Relaxed structures: SmSeO3Cl

Films of SmSeO3Cl with (010) faces were cut to different thicknesses. Each has the bulk's composition, and bare surfaces. The in-plane lattice was held at the bulk's, and all atoms relaxed.

The (010) surface of SmSeO3Cl (Pnma), 3.6 Å film, spin-polarized, relaxed in PBEsol:
12
Lattice="8.9399 0 0 0 7.2102 0 0 0 15.4888" pbc="T T F"
O 8.274 0.904 6.469
O 5.136 4.509 6.469
Cl 2.731 0.573 7.744
O 6.052 1.705 7.744
Se 7.748 1.95 7.744
Sm 4.213 2.935 7.744
Cl 1.739 4.178 7.744
O 7.358 5.31 7.744
Se 5.662 5.555 7.744
Sm 0.257 6.54 7.744
O 8.274 0.904 9.02
O 5.136 4.509 9.02

The (010) surface of SmSeO3Cl (Pnma), 7.1 Å film, spin-polarized, relaxed in PBEsol:
24
Lattice="8.9399 0 0 0 7.2102 0 0 0 19.0402" pbc="T T F"
O 8.051 0.383 6.48
O 5.359 3.988 6.48
Cl 2.758 0.307 7.338
Cl 1.712 3.912 7.338
Se 7.621 1.704 7.459
Se 5.789 5.309 7.459
O 5.987 1.418 7.831
O 7.423 5.023 7.831
Sm 4.113 2.652 7.877
Sm 0.357 6.258 7.877
O 8.384 1.028 8.899
O 5.026 4.633 8.899
O 3.914 2.578 10.141
O 0.556 6.183 10.141
Sm 8.583 0.953 11.163
O 1.517 2.188 11.209
Sm 4.827 4.558 11.163
O 2.953 5.793 11.209
Se 3.151 1.901 11.581
Se 1.319 5.507 11.581
Cl 7.228 3.298 11.702
Cl 6.182 6.904 11.702
O 3.581 3.222 12.561
O 0.889 6.827 12.561
